Monoclinic Sc3Co2RhPt6 from first principles

Sc3Co2RhPt6 was built from ScRhPt2 (P4/mmm) by replacing 66.7% of the Rh by Co in an ordered pattern.

How was it computed?
Structure relaxed by PBEsol in a DFT program. Relaxed separately: the hybrid HSE06 and the machine-learned potential MACE-MPA-0.

Computing times, on virtual CPUs of a shared AMD EPYC server
Method | k-points | One run
PBEsol | 7×7×5 | 1.8 min on 2 CPUs
r2SCAN | 7×7×5 | 2 min on 2 CPUs
HSE06 | 7×7×5 | 2 min on 16 CPUs
HISS | 7×7×5 | 2.1 min on 16 CPUs
MACE-MPA-0 | n/a | under 1 s on 1 CPU
PBEsol+DMFT (w2dynamics) | 8×8×6 | not given
One run is the wall time to compute the 12-atom cell from scratch, at fixed geometry with those k-points, plus any analysis of its bands, orbitals and charges, which differs between methods. DMFT's k-points and times are for primitive cells, which can have fewer atoms, and one run covers its bands and all the iterations of its loop.

HSE06 tends to make a metal's bands too wide and its moments too large, so a GGA is often nearer to measurement. Bulk Sc3Co2RhPt6 was computed with parallel spins. At its relaxed geometry under PBEsol, the lower of two antiparallel starts ends within 15 meV per magnetic atom, so the true order is left open.

Where are the atoms?
{"space_group": "C2/m (No. 12)", "abc_angstrom": [9.518, 5.514, 6.74], "angles": [90, 90.35, 90], "sites": [["Sc", "4i", 0.1637, 0, 0.1694], ["Sc", "2d", 0, 0.5, 0.5], ["Rh", "2c", 0, 0, 0.5], ["Co", "4i", 0.6659, 0, 0.1639], ["Pt", "4f", 0.25, 0.25, 0.5], ["Pt", "8j", 0.4133, 0.2483, 0.1622]]}

What does the calculation predict?
Property | Method and value
Formation energy (eV/atom) | PBEsol gives −0.814, MACE-MPA-0 gives −0.820
Spin moment per atom (μB) | PBEsol gives 0.30, HSE06 gives 0.42
Volume per atom (Å³) | PBEsol gives 14.74, MACE-MPA-0 gives 15.43
Bulk modulus (GPa) | PBEsol gives 203, MACE-MPA-0 gives 188

It has no band gap in PBEsol, and the states at the Fermi level are mainly Co d and Pt d. It has none in HSE06 or HISS either. Dynamical mean-field theory (PBEsol+DMFT in w2dynamics; U = 7.3 eV and J = 0.88 eV on Co d; U = 4.5 eV and J = 0.67 eV on Rh d) describes the paramagnet at 600 K. Such results depend on U and J. The paramagnet is a metal whose quasiparticles are damped, so its mass enhancement is rough. It has a mass enhancement of 3.7 and unscreened d moments of up to 1.5 μB.

What is known of its stability?
At 0 K, PBEsol finds no imaginary vibration at the zone centre, though r2SCAN in a DFT program finds it unstable against strain. Its PBEsol energy of mixing from ScRhPt2 and ScCoPt2 in the P4/mmm structure is +5 meV/atom.